Relaxed structures: SnSiO4

In SnSiO4, one Sn atom in 6 (site 2 of 2) was replaced by V or Sb. All runs used one cell of 36 atoms, in which the atoms and the lattice relaxed.

V substituting for Sn (site 2 of 2) in SnSiO4 (P2), 1 in 6, spin-polarized, relaxed in PBE (VASP):
{"group": "C2", "cell": {"a": 11.685, "b": 10.386, "c": 10.928, "beta": 121.09}, "sites": [["O", "4c", 0.0363, 0.3202, 0.8888], ["O", "4c", 0.063, 0.8226, 0.9028], ["O", "4c", 0.066, 0.0393, 0.7776], ["O", "4c", 0.0727, 0.536, 0.783], ["O", "4c", 0.0944, 0.8143, 0.6778], ["O", "4c", 0.0994, 0.3108, 0.6838], ["O", "4c", 0.1381, 0.128, 0.1127], ["O", "4c", 0.1453, 0.887, 0.3595], ["O", "4c", 0.1457, 0.3906, 0.3746], ["O", "4c", 0.1465, 0.6035, 0.1383], ["O", "4c", 0.1546, 0.0697, 0.5347], ["O", "4c", 0.1665, 0.5764, 0.5498], ["Si", "4c", 0.0156, 0.3885, 0.744], ["Si", "4c", 0.0186, 0.8888, 0.7498], ["Si", "4c", 0.2469, 0.9818, 0.4928], ["Sn", "2a", 0, 0.7105, 0], ["Sn", "4c", 0.1682, 0.1338, 0.7109], ["Sn", "4c", 0.1746, 0.6414, 0.7225], ["V", "2a", 0, 0.2242, 0]]}

Sb substituting for Sn (site 2 of 2) in SnSiO4 (P2), 1 in 6, spin-polarized, relaxed in PBE (VASP):
{"group": "C2", "cell": {"a": 11.727, "b": 10.204, "c": 10.902, "beta": 118.82}, "sites": [["O", "4c", 0.0346, 0.8283, 0.8836], ["O", "4c", 0.0428, 0.3238, 0.8979], ["O", "4c", 0.0498, 0.0463, 0.7637], ["O", "4c", 0.0502, 0.5438, 0.7745], ["O", "4c", 0.0851, 0.8174, 0.6687], ["O", "4c", 0.102, 0.3178, 0.6885], ["O", "4c", 0.1451, 0.3798, 0.3667], ["O", "4c", 0.1492, 0.5705, 0.535], ["O", "4c", 0.155, 0.8899, 0.375], ["O", "4c", 0.1572, 0.6053, 0.113], ["O", "4c", 0.1674, 0.1127, 0.1343], ["O", "4c", 0.1741, 0.076, 0.5536], ["Sb", "2a", 0, 0.1928, 0], ["Si", "4c", 0.0026, 0.8927, 0.7348], ["Si", "4c", 0.0113, 0.388, 0.7478], ["Si", "4c", 0.2414, 0.4799, 0.4933], ["Sn", "2a", 0, 0.7069, 0], ["Sn", "4c", 0.1568, 0.6387, 0.7077], ["Sn", "4c", 0.1741, 0.1392, 0.7225]]}
